Relaxed structures: In3Ga3Se8

One point defect at a time was put into In3Ga3Se8: Ga vacancy (6-fold site); Ga-on-Se antisite (next to 2 Ga and 2 In); Ga-on-Se antisite (next to 1 Ga and 3 In). The perfect cell has 28 atoms. Its lattice was held, and the atoms relaxed.

In3Ga3Se8 (R-3m), relaxed in r2SCAN:
{"group": "R-3m", "cell": {"a": 7.988, "c": 18.969}, "sites": [["Ga", "3a", 0, 0, 0], ["Ga", "6c", 0, 0, 0.3815], ["In", "9d", 0, 0.5, 0.5], ["Se", "6c", 0, 0, 0.2488], ["Se", "18h", 0.0155, 0.5077, 0.7485]]}

In3Ga3Se8 (R-3m), relaxed in PBEsol:
{"group": "R-3m", "cell": {"a": 7.942, "c": 18.894}, "sites": [["Ga", "3a", 0, 0, 0], ["Ga", "6c", 0, 0, 0.3808], ["In", "9d", 0, 0.5, 0.5], ["Se", "6c", 0, 0, 0.2484], ["Se", "18h", 0.0173, 0.5087, 0.7479]]}

A neutral Ga vacancy (6-fold site) in In3Ga3Se8 (R-3m), 28-atom cell, relaxed in r2SCAN:
{"group": "R-3m", "cell": {"a": 7.988, "c": 37.938}, "sites": [["Ga", "3b", 0, 0, 0.5], ["Ga", "6c", 0, 0, 0.1883], ["Ga", "6c", 0, 0, 0.2996], ["In", "18h", 0.002, 0.501, 0.2532], ["Se", "6c", 0, 0, 0.1225], ["Se", "6c", 0, 0, 0.3739], ["Se", "18h", 0.0124, 0.5062, 0.6267], ["Se", "18h", 0.0206, 0.5103, 0.1258]]}

A neutral Ga vacancy (6-fold site) in In3Ga3Se8 (R-3m), 28-atom cell, relaxed in PBEsol:
{"group": "R-3m", "cell": {"a": 7.942, "c": 37.787}, "sites": [["Ga", "3b", 0, 0, 0.5], ["Ga", "6c", 0, 0, 0.1885], ["Ga", "6c", 0, 0, 0.3005], ["In", "18h", 0.001, 0.5005, 0.2535], ["Se", "6c", 0, 0, 0.1224], ["Se", "6c", 0, 0, 0.3734], ["Se", "18h", 0.0161, 0.508, 0.6278], ["Se", "18h", 0.0221, 0.5111, 0.1255]]}

A neutral Ga-on-Se antisite (next to 2 Ga and 2 In) in In3Ga3Se8 (R-3m), 28-atom cell, relaxed in r2SCAN:
28
Lattice="-3.9939 6.9176 0 3.9939 6.9176 0 0 -4.6117 -12.6459" pbc="T T T"
Ga 0 -0.098 -11.726
Se -2.055 1.047 -11.084
Se 2.055 1.047 -11.084
Se 0 -2.541 -11.038
Se 0 4.461 -10.996
In -1.966 3.267 -9.482
In 1.966 3.267 -9.482
In 0 6.757 -9.548
Se 0 9.067 -7.961
Se 0 2.334 -7.866
Se -1.899 5.58 -7.892
Se 1.899 5.58 -7.892
Ga 0 -0.091 -7.19
Ga 0 4.526 -6.303
Ga 0 9.132 -5.439
Se 0 0.072 -4.803
Se -1.918 3.503 -4.826
Se 1.918 3.503 -4.826
Se 0 6.698 -4.72
In 0 2.39 -3.173
In -2.047 5.825 -3.073
In 2.047 5.825 -3.073
Se -1.949 8.294 -1.605
Se 1.949 8.294 -1.605
Se 0 4.61 -1.504
Ga 0 12.064 -1.419
Ga 0 9.681 -0.822
Ga 0 0.421 -0.29

A neutral Ga-on-Se antisite (next to 2 Ga and 2 In) in In3Ga3Se8 (R-3m), 28-atom cell, relaxed in PBEsol:
28
Lattice="-3.9712 6.8783 0 3.9712 6.8783 0 0 -4.5856 -12.5957" pbc="T T T"
Ga 0 -0.093 -11.676
Se -2.097 1.027 -11.147
Se 2.097 1.027 -11.147
Se 0 -2.487 -10.938
Se 0 4.358 -10.945
In 0 6.675 -9.55
In -1.956 3.176 -9.431
In 1.956 3.176 -9.431
Se -1.886 5.525 -7.886
Se 1.886 5.525 -7.886
Se 0 8.96 -7.932
Se 0 2.285 -7.801
Ga 0 -0.13 -7.163
Ga 0 4.586 -6.287
Ga 0 9.073 -5.408
Se 0 0.035 -4.751
Se -1.925 3.532 -4.821
Se 1.925 3.532 -4.821
Se 0 6.66 -4.673
In 0 2.377 -3.259
In -2.059 5.769 -3.021
In 2.059 5.769 -3.021
Se -1.933 8.285 -1.637
Se 1.933 8.285 -1.637
Se 0 4.568 -1.521
Ga 0 12.073 -1.184
Ga 0 9.634 -0.761
Ga 0 0.608 -0.307

A neutral Ga-on-Se antisite (next to 1 Ga and 3 In) in In3Ga3Se8 (R-3m), 28-atom cell, relaxed in r2SCAN:
28
Lattice="-3.9939 6.9176 0 3.9939 6.9176 0 0 -4.6117 -12.6459" pbc="T T T"
Ga 0 0 -11.829
Se 0 -2.371 -11.199
Se -2.054 1.186 -11.199
Se 2.054 1.186 -11.199
Ga 0 4.612 -10.872
In -1.948 3.487 -9.496
In 1.948 3.487 -9.496
In 0 6.861 -9.496
Se 0 9.223 -8.062
Se 0 2.336 -7.76
Se -1.971 5.75 -7.76
Se 1.971 5.75 -7.76
Ga 0 0 -7.066
Ga 0 4.612 -6.368
Ga 0 9.223 -5.523
Se -1.895 3.518 -4.788
Se 1.895 3.518 -4.788
Se 0 6.8 -4.788
Se 0 0 -4.624
In 0 2.3 -3.158
In -2.002 5.768 -3.158
In 2.002 5.768 -3.158
Se 0 4.612 -1.69
Se -2.097 8.013 -1.589
Se 2.097 8.013 -1.589
Se 0 11.645 -1.589
Ga 0 9.223 -0.68
Ga 0 0 -0.032

A neutral Ga-on-Se antisite (next to 1 Ga and 3 In) in In3Ga3Se8 (R-3m), 28-atom cell, relaxed in PBEsol:
28
Lattice="-3.9712 6.8783 0 3.9712 6.8783 0 0 -4.5856 -12.5957" pbc="T T T"
Ga 0 0 -11.783
Se 0 -2.373 -11.132
Se -2.055 1.187 -11.132
Se 2.055 1.187 -11.132
Ga 0 4.586 -10.873
In -1.943 3.464 -9.44
In 1.943 3.464 -9.44
In 0 6.83 -9.44
Se 0 9.171 -8.021
Se 0 2.343 -7.744
Se -1.942 5.707 -7.744
Se 1.942 5.707 -7.744
Ga 0 0 -7.059
Ga 0 4.586 -6.326
Ga 0 9.171 -5.48
Se -1.874 3.504 -4.775
Se 1.874 3.504 -4.775
Se 0 6.749 -4.775
Se 0 0 -4.618
In 0 2.288 -3.152
In -1.99 5.734 -3.152
In 1.99 5.734 -3.152
Se 0 4.586 -1.676
Se -2.094 7.962 -1.573
Se 2.094 7.962 -1.573
Se 0 11.589 -1.573
Ga 0 9.171 -0.73
Ga 0 0 -0.027
